Relaxed structures: Nb

In pure Nb, every Nb atom was replaced by Mo, Ag, Ta or Au. Each began in the structure of Nb, and the atoms and the lattice relaxed within its symmetry.

Ag (Im-3m), unstable to distortion according to a learned potential, relaxed in revPBE (SIESTA):
{"group": "Im-3m", "cell": {"a": 3.354}, "sites": [["Ag", "2a", 0, 0, 0]]}

Au (Im-3m), relaxed in revPBE (SIESTA):
{"group": "Im-3m", "cell": {"a": 3.347}, "sites": [["Au", "2a", 0, 0, 0]]}
